RbKPdCl4 (Pmmm)

This crystal was modelled from RbKPdBr4 (Pmmm) by replacing Br by Cl.

Method
We optimised the atoms and lattice with plane-wave HSE06 in our DFT code, keeping the symmetry. We then ran MS2 (GPAW) on the result. For comparison we relaxed it with r2SCAN (our DFT code) and the machine-learned potential PET-MAD-S 1.6.

Computing times, on virtual CPUs of a shared AMD EPYC server
Method | k-points | One run
HSE06 (our DFT code) | 6×3×3 | 39 s on 2 CPUs
r2SCAN (our DFT code) | 6×3×3 | 26 s on 1 CPU
MS2 (GPAW) | 6×3×3 | not given
DD-r2SCANH (our DFT code) | 3×2×2 | 53 s on 1 CPU
PET-MAD-S 1.6 | n/a | under 1 s on 1 CPU
PBEsol+DMFT (w2dynamics) | 8×6×6 | not given
One run is the wall time to compute the 7-atom cell from scratch, at fixed geometry with those k-points, plus any analysis of its bands, orbitals and charges, which differs between methods. One run of DD-r2SCANH (our DFT code) leaves out the run for its permittivity. DMFT's k-points and times are for primitive cells, which can have fewer atoms, and one run covers its bands and all the iterations of its loop.

Structure
The crystal is orthorhombic (Pmmm). Its primitive cell in POSCAR format:
RbKPdCl4
1.0
0 4.2781 0
0 0 7.1293
7.3818 0 0
K Cl Rb Pd
1 4 1 1
Direct
0 0.5 0.5
0.5 0.2305 0.2798
0.5 0.7695 0.7202
0.5 0.7695 0.2798
0.5 0.2305 0.7202
0 0 0
0.5 0 0.5

Rb has 8 Cl at 3.40 Å; K has 8 Cl at 3.30 Å; Pd has 4 Cl at 2.31 Å.

Stability
At 0 K, HSE06 finds no imaginary vibration at the zone centre.

Properties
Property | Method and value
Band gap (eV) | HSE06 gives 3.28, r2SCAN gives 1.81, MS2 gives 1.96
Formation energy (eV/atom) | HSE06 gives −1.559, r2SCAN gives −1.628, PET-MAD-S 1.6 gives −1.639
Volume per atom (Å³) | HSE06 gives 32.16, r2SCAN gives 30.97, PET-MAD-S 1.6 gives 30.84
Bulk modulus (GPa) | PET-MAD-S 1.6 gives 16
Harmonic-mean electron mass (m_e) | r2SCAN gives 1.175
Shear modulus (GPa) | PET-MAD-S 1.6 gives 11
Debye temperature from elasticity (K) | PET-MAD-S 1.6 gives 205

In HSE06 the gap is direct. The hybrid DD-r2SCANH in our DFT code disagrees on the band gap, giving 5.63 eV. Dynamical mean-field theory (PBEsol+DMFT in w2dynamics; U = 5.2 eV and J = 0.7 eV on Pd d; a static U of 4 eV on Cl p) describes the paramagnet at 600 K. Such results depend on U and J, and a gap is typically 0.6 eV off. The paramagnet is an insulator, whose states are 74% Pd d just below the gap and 47% just above. It has a gap of about 1.4 eV and no large unscreened d moment.